Relaxed structures: Co2Ni2SiGe3

A uniaxial stress strained Co2Ni2SiGe3 along [010]. Positive strain is tensile. Indices refer to the conventional cell of the ordered crystal (Pm). The atoms and the rest of the lattice relaxed, so that the only stress is the imposed one.

Co2Ni2SiGe3 (Pm), -1% uniaxial strain along [010], relaxed in PBEsol (VASP):
{"group": "Pm", "cell": {"a": 5.308, "b": 3.22, "c": 5.877, "beta": 90.21}, "sites": [["Co", "1a", 0.0064, 0, 0.8032], ["Co", "1b", 0.0028, 0.5, 0.2003], ["Ge", "1a", 0.7007, 0, 0.0788], ["Ge", "1b", 0.3036, 0.5, 0.9222], ["Ge", "1b", 0.8189, 0.5, 0.5725], ["Ni", "1a", 0.5008, 0, 0.6858], ["Ni", "1b", 0.4862, 0.5, 0.3112], ["Si", "1a", 0.1805, 0, 0.4261]]}

Co2Ni2SiGe3 (Pm), -2% uniaxial strain along [010], relaxed in PBEsol (VASP):
{"group": "Pm", "cell": {"a": 5.335, "b": 3.188, "c": 5.894, "beta": 90.22}, "sites": [["Co", "1a", 0.0062, 0, 0.8035], ["Co", "1b", 0.0032, 0.5, 0.2], ["Ge", "1a", 0.7007, 0, 0.0772], ["Ge", "1b", 0.3038, 0.5, 0.9238], ["Ge", "1b", 0.8184, 0.5, 0.5709], ["Ni", "1a", 0.5004, 0, 0.6855], ["Ni", "1b", 0.4863, 0.5, 0.3115], ["Si", "1a", 0.1809, 0, 0.4276]]}

Co2Ni2SiGe3 (Pm), -3% uniaxial strain along [010], relaxed in PBEsol (VASP):
{"group": "Pm", "cell": {"a": 5.364, "b": 3.155, "c": 5.91, "beta": 90.22}, "sites": [["Co", "1a", 0.0061, 0, 0.8037], ["Co", "1b", 0.0036, 0.5, 0.1998], ["Ge", "1a", 0.7008, 0, 0.0757], ["Ge", "1b", 0.304, 0.5, 0.9254], ["Ge", "1b", 0.8179, 0.5, 0.5694], ["Ni", "1a", 0.5, 0, 0.6851], ["Ni", "1b", 0.4863, 0.5, 0.3119], ["Si", "1a", 0.1813, 0, 0.429]]}

Co2Ni2SiGe3 (Pm), -3% uniaxial strain along [010], other dimensions held, relaxed in PBEsol (VASP):
{"group": "Pm", "cell": {"a": 5.28, "b": 3.155, "c": 5.859, "beta": 90.22}, "sites": [["Co", "1a", 0.0067, 0, 0.804], ["Co", "1b", 0.0023, 0.5, 0.1994], ["Ge", "1a", 0.6993, 0, 0.0766], ["Ge", "1b", 0.3051, 0.5, 0.9244], ["Ge", "1b", 0.819, 0.5, 0.5705], ["Ni", "1a", 0.5013, 0, 0.6851], ["Ni", "1b", 0.4858, 0.5, 0.312], ["Si", "1a", 0.1805, 0, 0.4279]]}
